Relaxed structures: K2Cu3Ge5O14

In K2Cu3Ge5O14, one Ge atom in 5 (site 3 of 3) was replaced by Ga, In or Pb. All runs used one cell of 24 atoms, in which the atoms and the lattice relaxed.

K2Cu3Ge5O14 (P-1), spin-polarized, relaxed in r2SCAN:
{"group": "P-1", "cell": {"a": 6.236, "b": 7.184, "c": 7.855, "alpha": 81.15, "beta": 71.07, "gamma": 79.67}, "sites": [["Cu", "1a", 0, 0, 0], ["Cu", "2i", 0.3429, 0.0276, 0.6724], ["Ge", "1d", 0.5, 0, 0], ["Ge", "2i", 0.1735, 0.7294, 0.3028], ["Ge", "2i", 0.2112, 0.263, 0.3136], ["K", "2i", 0.2721, 0.5155, 0.8408], ["O", "2i", 0.0557, 0.1846, 0.7815], ["O", "2i", 0.0788, 0.7192, 0.5438], ["O", "2i", 0.2299, 0.1745, 0.1148], ["O", "2i", 0.2693, 0.4981, 0.233], ["O", "2i", 0.3166, 0.8945, 0.9076], ["O", "2i", 0.3987, 0.161, 0.4352], ["O", "2i", 0.4273, 0.8281, 0.2192]]}

K2Cu3Ge5O14 (P-1), spin-polarized, relaxed in PBEsol:
{"group": "P-1", "cell": {"a": 6.269, "b": 7.208, "c": 7.866, "alpha": 80.61, "beta": 70.59, "gamma": 79.1}, "sites": [["Cu", "1a", 0, 0, 0], ["Cu", "2i", 0.3437, 0.0287, 0.6727], ["Ge", "1d", 0.5, 0, 0], ["Ge", "2i", 0.1725, 0.729, 0.3016], ["Ge", "2i", 0.2136, 0.2636, 0.3127], ["K", "2i", 0.2748, 0.5154, 0.8399], ["O", "2i", 0.0582, 0.1867, 0.7834], ["O", "2i", 0.0782, 0.7143, 0.5442], ["O", "2i", 0.2293, 0.1756, 0.114], ["O", "2i", 0.2748, 0.4987, 0.2274], ["O", "2i", 0.3165, 0.8946, 0.9081], ["O", "2i", 0.4027, 0.1626, 0.435], ["O", "2i", 0.4267, 0.8282, 0.221]]}

K2Cu3Ge5O14 (P-1), spin-polarized, relaxed in r2SCAN+rVV10:
{"group": "P-1", "cell": {"a": 6.169, "b": 7.127, "c": 7.785, "alpha": 81.72, "beta": 71.75, "gamma": 80.3}, "sites": [["Cu", "1a", 0, 0, 0], ["Cu", "2i", 0.341, 0.023, 0.6715], ["Ge", "1d", 0.5, 0, 0], ["Ge", "2i", 0.1742, 0.7305, 0.3039], ["Ge", "2i", 0.2103, 0.263, 0.3131], ["K", "2i", 0.27, 0.5124, 0.8404], ["O", "2i", 0.0576, 0.1838, 0.7803], ["O", "2i", 0.0818, 0.7196, 0.5459], ["O", "2i", 0.2277, 0.1728, 0.1129], ["O", "2i", 0.2683, 0.4991, 0.2308], ["O", "2i", 0.3159, 0.8884, 0.9073], ["O", "2i", 0.3992, 0.1643, 0.4368], ["O", "2i", 0.4299, 0.8302, 0.2206]]}

Ga substituting for Ge (site 3 of 3) in K2Cu3Ge5O14 (P-1), 1 in 5, spin-polarized, relaxed in r2SCAN:
24
Lattice="6.1833 0.0159 -0.0384 1.3232 7.0747 -0.0196 2.4965 0.7753 7.3785" pbc="T T T"
Ge 3.055 0.028 -0.006
O 4.632 0.838 0.711
O 1.898 1.285 0.719
K 5.529 3.552 1.204
O 7.475 6.049 1.587
O 4.298 6.051 1.576
O 2.873 3.748 1.668
Ge 2.824 5.387 2.228
Ga 2.381 2.079 2.268
Cu 6.223 7.198 2.384
O 3.804 1.388 3.2
O 7.084 2.346 3.31
O 2.846 5.532 4.014
O 6.303 6.456 4.108
Cu 3.822 0.704 4.93
Ge 7.167 2.467 5.042
Ge 7.619 5.756 5.041
O 7.121 4.159 5.607
O 2.512 1.85 5.717
O 5.72 1.838 5.774
K 4.479 4.255 6.309
O 8.069 6.549 6.518
O 5.374 6.995 6.607
Cu 2.515 0.799 7.369

Ga substituting for Ge (site 3 of 3) in K2Cu3Ge5O14 (P-1), 1 in 5, spin-polarized, relaxed in PBEsol:
24
Lattice="6.2194 0.0444 -0.0223 1.3637 7.0879 0.0106 2.5338 0.8156 7.3874" pbc="T T T"
Ge 3.078 0.052 -0.001
O 4.668 0.862 0.702
O 1.92 1.317 0.726
K 5.564 3.572 1.242
O 4.36 6.085 1.617
O 7.54 6.081 1.6
O 2.943 3.768 1.658
Ge 2.867 5.409 2.243
Ga 2.419 2.106 2.283
Cu 6.283 7.225 2.423
O 3.847 1.43 3.224
O 7.155 2.448 3.333
O 2.885 5.544 4.038
O 6.345 6.487 4.161
Cu 3.866 0.742 4.941
Ge 7.239 2.525 5.075
Ge 7.691 5.81 5.089
O 2.562 1.869 5.743
O 7.203 4.209 5.693
O 5.764 1.892 5.771
K 4.574 4.315 6.347
O 8.16 6.612 6.566
O 5.447 7.069 6.653
Cu 2.547 0.837 7.383

Ga substituting for Ge (site 3 of 3) in K2Cu3Ge5O14 (P-1), 1 in 5, spin-polarized, relaxed in r2SCAN+rVV10:
24
Lattice="6.1184 -0.0181 -0.0689 1.2705 7.0247 -0.0449 2.4294 0.7373 7.3377" pbc="T T T"
Ge 3.023 0.006 -0.019
O 4.589 0.842 0.689
O 1.852 1.253 0.693
K 5.461 3.522 1.156
O 4.232 6 1.546
O 7.346 5.97 1.538
O 2.799 3.709 1.629
Ga 2.328 2.043 2.243
Ge 2.759 5.341 2.201
Cu 6.125 7.144 2.332
O 3.758 1.376 3.175
O 6.954 2.258 3.242
O 2.791 5.485 3.987
O 6.174 6.354 4.032
Cu 3.74 0.644 4.888
Ge 7.044 2.39 4.974
Ge 7.489 5.669 4.972
O 6.997 4.077 5.545
O 2.454 1.815 5.672
O 5.603 1.764 5.715
K 4.353 4.167 6.239
O 7.935 6.456 6.453
O 5.234 6.865 6.537
Cu 2.448 0.76 7.326

In substituting for Ge (site 3 of 3) in K2Cu3Ge5O14 (P-1), 1 in 5, spin-polarized, relaxed in r2SCAN:
24
Lattice="6.2372 0.0205 -0.0249 1.3398 7.1529 -0.0072 2.5347 0.7955 7.4556" pbc="T T T"
O 1.828 1.312 0.53
O 4.635 0.829 0.737
K 5.615 3.693 1.227
O 3.008 3.883 1.621
O 7.523 6.088 1.61
O 4.256 6.303 1.673
In 2.428 2.032 2.289
Ge 2.832 5.473 2.258
Cu 6.318 7.246 2.443
O 4.03 1.402 3.34
O 7.053 2.562 3.415
O 2.84 5.582 4.057
O 6.382 6.479 4.204
Cu 3.912 0.671 5.012
Ge 7.239 2.515 5.136
Ge 7.699 5.79 5.151
O 2.51 1.768 5.714
O 5.8 1.838 5.837
O 7.284 4.185 5.781
K 4.57 4.318 6.335
O 8.112 6.612 6.632
O 5.423 7.048 6.691
Ge 5.591 0.826 7.425
Cu 8.766 0.823 7.415

In substituting for Ge (site 3 of 3) in K2Cu3Ge5O14 (P-1), 1 in 5, spin-polarized, relaxed in PBEsol:
24
Lattice="6.262 0.0396 -0.0145 1.3671 7.1634 0.0177 2.5596 0.8276 7.4627" pbc="T T T"
O 1.841 1.333 0.535
O 4.666 0.837 0.732
K 5.637 3.727 1.264
O 3.051 3.895 1.615
O 7.557 6.106 1.619
O 4.299 6.328 1.711
In 2.452 2.046 2.299
Ge 2.857 5.487 2.273
Cu 6.36 7.267 2.47
O 4.07 1.437 3.344
O 7.11 2.631 3.431
O 2.87 5.589 4.08
O 6.409 6.51 4.235
Cu 3.943 0.707 5.017
Ge 7.293 2.558 5.16
Ge 7.745 5.832 5.183
O 2.553 1.798 5.746
O 5.83 1.879 5.835
O 7.324 4.226 5.84
K 4.641 4.361 6.372
O 8.17 6.655 6.672
O 5.466 7.102 6.727
Ge 5.63 0.869 7.434
Cu 8.816 0.871 7.435

In substituting for Ge (site 3 of 3) in K2Cu3Ge5O14 (P-1), 1 in 5, spin-polarized, relaxed in r2SCAN+rVV10 (doubtful):
24
Lattice="6.0695 -0.1156 -0.1157 1.1477 7.0681 -0.0866 2.3408 0.6715 7.4046" pbc="T T T"
O 1.667 1.167 0.514
O 4.513 0.813 0.657
K 5.36 3.575 1.132
O 7.169 5.919 1.434
O 2.697 3.757 1.506
O 4.05 6.117 1.531
Ge 2.607 5.352 2.152
In 2.242 1.919 2.286
Cu 5.99 7.104 2.307
O 3.864 1.333 3.3
O 6.703 2.338 3.308
O 2.646 5.48 3.95
O 6.004 6.189 4.028
Cu 3.697 0.476 4.923
Ge 6.899 2.294 5.029
Ge 7.338 5.556 4.96
O 2.32 1.634 5.66
O 7.01 3.962 5.666
O 5.458 1.667 5.763
K 4.202 4.055 6.197
O 7.748 6.413 6.438
O 5.007 6.728 6.532
Ge 5.326 0.628 7.334
Cu 2.336 0.672 7.37

Pb substituting for Ge (site 3 of 3) in K2Cu3Ge5O14 (P-1), 1 in 5, spin-polarized, relaxed in r2SCAN:
24
Lattice="6.3377 -0.0074 -0.0019 1.3323 7.1044 -0.0133 2.6003 0.7668 7.4714" pbc="T T T"
O 1.887 1.478 0.451
O 4.64 0.788 0.716
K 5.784 3.573 1.181
O 7.601 5.935 1.623
O 3.232 3.901 1.703
O 4.16 6.488 1.787
Pb 2.624 1.953 2.269
Ge 2.82 5.475 2.297
Cu 6.372 7.117 2.484
O 4.24 1.503 3.408
O 7.283 2.472 3.432
O 2.803 5.555 4.093
O 6.38 6.252 4.25
Cu 3.998 0.622 5.056
Ge 7.389 2.411 5.186
Ge 7.738 5.688 5.188
O 2.532 1.702 5.758
O 5.904 1.733 5.784
O 7.391 4.071 5.826
K 4.644 4.313 6.105
O 8.161 6.484 6.688
O 5.512 6.997 6.801
Ge 5.703 0.792 7.408
Cu 10.214 7.826 7.452

Pb substituting for Ge (site 3 of 3) in K2Cu3Ge5O14 (P-1), 1 in 5, spin-polarized, relaxed in PBEsol:
24
Lattice="6.3723 0.0125 0.0162 1.3619 7.1077 0.0129 2.6382 0.7985 7.4688" pbc="T T T"
Cu 7.673 7.075 0.032
O 1.931 1.537 0.422
O 4.675 0.798 0.731
K 5.842 3.57 1.186
O 7.639 5.927 1.653
O 3.346 3.935 1.761
O 4.176 6.56 1.84
Pb 2.669 1.98 2.263
Ge 2.847 5.501 2.332
Cu 6.42 7.115 2.52
O 4.29 1.498 3.416
O 7.365 2.548 3.442
O 2.834 5.589 4.137
O 6.404 6.258 4.291
Cu 4.029 0.643 5.064
Ge 7.472 2.452 5.203
Ge 7.786 5.731 5.241
O 5.971 1.744 5.759
O 2.603 1.753 5.782
O 7.438 4.104 5.887
K 4.696 4.309 6.014
O 8.226 6.516 6.754
O 5.572 7.039 6.84
Ge 5.749 0.848 7.413

Pb substituting for Ge (site 3 of 3) in K2Cu3Ge5O14 (P-1), 1 in 5, spin-polarized, relaxed in r2SCAN+rVV10:
24
Lattice="6.263 -0.0404 -0.0289 1.2797 7.0487 -0.0427 2.5337 0.7231 7.4293" pbc="T T T"
O 1.82 1.439 0.435
O 4.59 0.803 0.696
K 5.711 3.515 1.131
O 3.164 3.851 1.647
O 7.461 5.847 1.567
O 4.089 6.431 1.75
Pb 2.571 1.914 2.248
Ge 2.752 5.415 2.261
Cu 6.268 7.055 2.429
O 4.185 1.485 3.393
O 7.147 2.411 3.368
O 2.747 5.494 4.057
O 6.247 6.143 4.172
Cu 3.908 0.55 5.009
Ge 7.259 2.337 5.12
Ge 7.604 5.596 5.119
O 2.476 1.657 5.709
O 5.779 1.665 5.729
O 7.271 3.987 5.776
K 4.515 4.207 6.042
O 8.029 6.395 6.617
O 5.37 6.854 6.724
Ge 5.598 0.733 7.355
Cu 10.021 7.695 7.353
